Trigonal Ni2Ga2Ge from first principles

Ni2Ga2Ge was derived from Ni2Zn2Ge (P-3m1) by replacing Zn by Ga.

Method
The geometry is from r2SCAN (our DFT code, 500 eV cutoff) under symmetry constraints. Values from PBEsol (our DFT code) follow a separate relaxation.

Computing times, on virtual CPUs of a shared Intel Xeon server
Method | k-points | One run
r2SCAN (our DFT code) | 12×12×8 | 87 s on 1 CPU
PBEsol (our DFT code) | 12×12×8 | 53 s on 1 CPU
MS2 (VASP) | 12×12×8 | not given
HSE06 (our DFT code) | 10×10×7 | 63 s on 6 CPUs
PBEsol+DMFT (w2dynamics) | 14×14×10 | not given
One run is the wall time to compute the 5-atom cell from scratch, at fixed geometry with those k-points, plus any analysis of its bands, orbitals and charges, which differs between methods. DMFT's k-points and times are for primitive cells, which can have fewer atoms, and one run covers its bands and all the iterations of its loop.

The properties listed below are for a state with no moment on Ni. The plasma energy is the unscreened one, from the bands' slopes on the Fermi surface, which was sampled on a fine grid of its own, and not on the k-mesh. It is not the plasmon's energy, which is shifted by transitions between bands. Among metals that have been measured, Drude fits to optical data mostly come within 10% of such values for simple and noble metals. They are up to about 40% lower for transition metals and their compounds, and lower still for strongly correlated ones. The mean over directions is a root mean square. The resistivity is only the part that phonons cause in a perfect, ordered crystal, by the Boltzmann equation with harmonic phonons and no thermal expansion. In tests, half of 74 compounds measured 1.1 to 2 times r2SCAN's value, or 1.2 to 2.1 times PBEsol's, in part from their defects. A quarter measured more, carbides often several times as much, and a few about a third less than was computed. The mean over directions is the inverse of the mean conductivity, and is near a polycrystal's value.

Structure
Trigonal, P-3m1 (No. 164), with a = 4.011 Å, c = 4.908 Å
Ni 2d (1/3, 2/3, 0.144)
Ga 2d (2/3, 1/3, 0.364)
Ge 1a (0, 0, 0)

Properties
Property | r2SCAN | PBEsol
Formation energy (eV/atom) | −0.304 | −0.368
Volume per atom (Å³) | 13.68 | 13.64
Resistivity from phonons at 300 K (mean over directions), in μΩ cm | 13.5 | 10.3
Drude plasma energy (mean over directions), in eV | 5.16 | 4.98

It has no band gap in r2SCAN. It has none in HSE06 either. Dynamical mean-field theory (PBEsol+DMFT in w2dynamics; U = 8.5 eV and J = 0.93 eV on Ni d) describes the paramagnet at 600 K. Such results depend on U and J. The paramagnet is a Fermi liquid. It has a mass enhancement of 1.1 and no large unscreened d moment.

Stability
At 0 K, r2SCAN finds no imaginary vibration in a supercell of 160 atoms.